Computed properties of Hg3GeTe4 (I-42m)

Hg3GeTe4 was built from Zn3GeTe4 (I-42m) by replacing Zn by Hg.

Structure relaxed by r2SCAN in the program VASP. Also run on that structure: the hybrid HSE06 (VASP). Relaxed separately: PBEsol (VASP) and the machine-learned potential MACE-MPA-0.

Computing times, on virtual CPUs of a shared Intel Xeon server
Method | k-points | One run
r2SCAN (VASP) | 9×9×9 | 5 min on 16 CPUs
PBEsol (VASP) | 9×9×9 | 4.3 min on 6 CPUs
MS1 (VASP) | 9×9×9 | 4.5 min on 16 CPUs
HSE06 (VASP) | 5×5×5 | 79 min on 16 CPUs
MACE-MPA-0 | n/a | under 1 s on 1 CPU
One run is the wall time to compute the 8-atom cell from scratch, at fixed geometry with those k-points, plus any analysis of its bands, orbitals and charges, which differs between methods.

Spin-orbit coupling is left out of the properties listed below, though the crystal holds Hg and Te. The density of states is a broadened average over interpolated bands, and can be 20% or more from the value at the Fermi level itself.

The crystal is tetragonal (I-42m). Its primitive cell in extended XYZ format, in Å:
8
Lattice="3.3131 3.3131 6.6247 -3.3131 -3.3131 6.6247 3.3131 -3.3131 -6.6247" pbc="T T T"
Hg 0 0 13.249
Hg 3.313 0 3.312
Hg 0 -3.313 3.312
Ge 0 0 6.625
Te 1.641 -1.641 1.667
Te 1.672 1.672 4.957
Te 1.672 -1.672 8.292
Te -1.672 -1.672 4.957

At 0 K, MACE-MPA-0 finds a vibration that is very soft or unstable.

Method | Band gap (eV) | Formation energy (eV/atom) | Volume per atom (Å³) | Density of states at E_F (states/eV per atom)
r2SCAN | 0.14 | −0.059 | 36.36 | n/a
HSE06 | 0.48 | n/a | n/a | n/a
PBEsol | 0.00 | −0.025 | 35.34 | 0.15
MACE-MPA-0 | n/a | −0.086 | 38.59 | n/a